Relaxed structures: LiScS2

In LiScS2, one S atom in 18 (site 6 of 6) was replaced by N, Cl or As. All runs used one cell of 36 atoms, in which the atoms and the lattice relaxed.

N substituting for S (site 6 of 6) in LiScS2 (P3m1), 1 in 18, spin-polarized, relaxed in PBE (VASP):
{"group": "P31m", "cell": {"a": 6.783, "c": 19.694}, "sites": [["Li", "1a", 0, 0, 0.0119], ["Li", "1a", 0, 0, 0.4724], ["Li", "2b", "1/3", "2/3", 0.0546], ["Li", "2b", "1/3", "2/3", 0.472], ["Li", "3c", 0, 0.3335, 0.3805], ["N", "1a", 0, 0, 0.8868], ["S", "1a", 0, 0, 0.3382], ["S", "2b", "1/3", "2/3", 0.3383], ["S", "2b", "1/3", "2/3", 0.8462], ["S", "3c", 0, 0.3335, 0.5035], ["S", "3c", 0, 0.3346, 0.1966], ["S", "3c", 0, 0.651, 0.0149], ["S", "3c", 0, 0.6678, 0.673], ["Sc", "3c", 0, 0.334, 0.6234], ["Sc", "3c", 0, 0.6672, 0.2544], ["Sc", "3c", 0, 0.6977, 0.893]]}

Cl substituting for S (site 6 of 6) in LiScS2 (P3m1), 1 in 18, spin-polarized, relaxed in PBE (VASP):
{"group": "P31m", "cell": {"a": 6.867, "c": 19.842}, "sites": [["Cl", "1a", 0, 0, 0.8572], ["Li", "1a", 0, 0, 0.0644], ["Li", "1a", 0, 0, 0.471], ["Li", "2b", "1/3", "2/3", 0.0587], ["Li", "2b", "1/3", "2/3", 0.4703], ["Li", "3c", 0, 0.333, 0.3761], ["S", "1a", 0, 0, 0.3309], ["S", "2b", "1/3", "2/3", 0.3309], ["S", "2b", "1/3", "2/3", 0.8579], ["S", "3c", 0, 0.3329, 0.1926], ["S", "3c", 0, 0.3336, 0.4959], ["S", "3c", 0, 0.6644, 0.6636], ["S", "3c", 0, 0.6698, 0.0256], ["Sc", "3c", 0, 0.3309, 0.6163], ["Sc", "3c", 0, 0.6553, 0.9095], ["Sc", "3c", 0, 0.6666, 0.2505]]}

As substituting for S (site 6 of 6) in LiScS2 (P3m1), 1 in 18, spin-polarized, relaxed in PBE (VASP):
{"group": "P31m", "cell": {"a": 6.942, "c": 19.554}, "sites": [["As", "1a", 0, 0, 0.8701], ["Li", "1a", 0, 0, 0.0264], ["Li", "1a", 0, 0, 0.4728], ["Li", "2b", "1/3", "2/3", 0.0482], ["Li", "2b", "1/3", "2/3", 0.4725], ["Li", "3c", 0, 0.3335, 0.3791], ["S", "1a", 0, 0, 0.3389], ["S", "2b", "1/3", "2/3", 0.339], ["S", "2b", "1/3", "2/3", 0.8405], ["S", "3c", 0, 0.3335, 0.5029], ["S", "3c", 0, 0.3342, 0.2003], ["S", "3c", 0, 0.6588, 0.0182], ["S", "3c", 0, 0.6676, 0.6692], ["Sc", "3c", 0, 0.3339, 0.6234], ["Sc", "3c", 0, 0.6301, 0.8988], ["Sc", "3c", 0, 0.667, 0.2552]]}
